Relaxed structures: Cs2Pt2NiSe4

One point defect at a time was put into Cs2Pt2NiSe4: Ni vacancy; Cs vacancy; Cu interstitial. The perfect cell has 36 atoms. Its lattice was held, and the atoms relaxed.

A neutral Ni vacancy in Cs2Pt2NiSe4 (Fmmm), 36-atom cell, spin-polarized, relaxed in r2SCAN:
{"group": "Immm", "cell": {"a": 10.755, "b": 13.461, "c": 14.53}, "sites": [["Cs", "4i", 0, 0, 0.3467], ["Cs", "4j", 0, 0.5, 0.3464], ["Cs", "8l", 0, 0.2468, 0.1508], ["Ni", "2d", 0, 0.5, 0], ["Ni", "4h", 0, 0.2525, 0.5], ["Pt", "8n", 0.2455, 0.1237, 0], ["Pt", "8n", 0.2494, 0.1258, 0.5], ["Se", "8m", 0.1635, 0.5, 0.1062], ["Se", "8m", 0.1696, 0, 0.1099], ["Se", "16o", 0.1635, 0.2516, 0.3933]]}

A neutral Ni vacancy in Cs2Pt2NiSe4 (Fmmm), 36-atom cell, spin-polarized, relaxed in PBEsol:
{"group": "Immm", "cell": {"a": 10.648, "b": 13.355, "c": 14.213}, "sites": [["Cs", "4i", 0, 0, 0.3478], ["Cs", "4j", 0, 0.5, 0.3484], ["Cs", "8l", 0, 0.2466, 0.1511], ["Ni", "2d", 0, 0.5, 0], ["Ni", "4h", 0, 0.2516, 0.5], ["Pt", "8n", 0.2451, 0.1239, 0], ["Pt", "8n", 0.2491, 0.1259, 0.5], ["Se", "8m", 0.1632, 0.5, 0.1079], ["Se", "8m", 0.168, 0, 0.1118], ["Se", "16o", 0.163, 0.2519, 0.3915]]}

A neutral Cs vacancy in Cs2Pt2NiSe4 (Fmmm), 36-atom cell, relaxed in r2SCAN:
{"group": "Imm2", "cell": {"a": 10.755, "b": 13.461, "c": 14.53}, "sites": [["Cs", "2a", 0, 0, 0.8673], ["Cs", "2b", 0, 0.5, 0.1534], ["Cs", "2b", 0, 0.5, 0.8467], ["Cs", "4d", 0, 0.2373, 0.3394], ["Cs", "4d", 0, 0.2484, 0.6509], ["Ni", "2a", 0, 0, 0.5021], ["Ni", "2b", 0, 0.5, 0.5003], ["Ni", "4d", 0, 0.2559, 0.9994], ["Pt", "8e", 0.2449, 0.3739, 0.4991], ["Pt", "8e", 0.2471, 0.3752, 0.0014], ["Se", "4c", 0.161, 0.5, 0.392], ["Se", "4c", 0.1634, 0, 0.3956], ["Se", "4c", 0.1641, 0.5, 0.6061], ["Se", "4c", 0.1645, 0, 0.6082], ["Se", "8e", 0.1623, 0.2474, 0.1061], ["Se", "8e", 0.164, 0.2503, 0.8929]]}

A neutral Cs vacancy in Cs2Pt2NiSe4 (Fmmm), 36-atom cell, relaxed in PBEsol:
{"group": "Imm2", "cell": {"a": 10.648, "b": 13.355, "c": 14.213}, "sites": [["Cs", "2a", 0, 0, 0.151], ["Cs", "2a", 0, 0, 0.8492], ["Cs", "2b", 0, 0.5, 0.1278], ["Cs", "4d", 0, 0.2518, 0.3518], ["Cs", "4d", 0, 0.2623, 0.6574], ["Ni", "2a", 0, 0, 0.4998], ["Ni", "2b", 0, 0.5, 0.4978], ["Ni", "4d", 0, 0.2425, 0.0009], ["Pt", "8e", 0.2444, 0.1263, 0.5012], ["Pt", "8e", 0.2468, 0.1246, 0.9986], ["Se", "4c", 0.1603, 0, 0.6102], ["Se", "4c", 0.1628, 0.5, 0.6063], ["Se", "4c", 0.1635, 0, 0.3923], ["Se", "4c", 0.1639, 0.5, 0.3901], ["Se", "8e", 0.1615, 0.2527, 0.8924], ["Se", "8e", 0.1635, 0.2496, 0.1091]]}

A neutral Cu interstitial in Cs2Pt2NiSe4 (Fmmm), 36-atom cell, relaxed in r2SCAN:
{"group": "I222", "cell": {"a": 10.755, "b": 13.461, "c": 14.53}, "sites": [["Cs", "8k", 0.2397, 0.1302, 0.3989], ["Cs", "8k", 0.2494, 0.1252, 0.0994], ["Cu", "2d", 0, 0.5, 0], ["Ni", "8k", 0.2483, 0.3776, 0.2471], ["Pt", "4i", 0, 0, 0.2477], ["Pt", "4j", 0, 0.5, 0.2442], ["Pt", "8k", 0.0062, 0.2514, 0.7569], ["Se", "8k", 0.0829, 0.3747, 0.3505], ["Se", "8k", 0.0839, 0.3793, 0.1323], ["Se", "8k", 0.0843, 0.127, 0.6457], ["Se", "8k", 0.0932, 0.1225, 0.8589]]}

A neutral Cu interstitial in Cs2Pt2NiSe4 (Fmmm), 36-atom cell, relaxed in PBEsol:
{"group": "I222", "cell": {"a": 10.648, "b": 13.355, "c": 14.213}, "sites": [["Cs", "8k", 0.2403, 0.3706, 0.6022], ["Cs", "8k", 0.2496, 0.3748, 0.8992], ["Cu", "2a", 0, 0, 0], ["Ni", "8k", 0.2485, 0.1217, 0.753], ["Pt", "4i", 0, 0, 0.2453], ["Pt", "4j", 0, 0.5, 0.2471], ["Pt", "8k", 0.0062, 0.248, 0.2429], ["Se", "8k", 0.0841, 0.3729, 0.3559], ["Se", "8k", 0.0842, 0.1258, 0.6471], ["Se", "8k", 0.0851, 0.1203, 0.8689], ["Se", "8k", 0.0937, 0.3771, 0.1391]]}
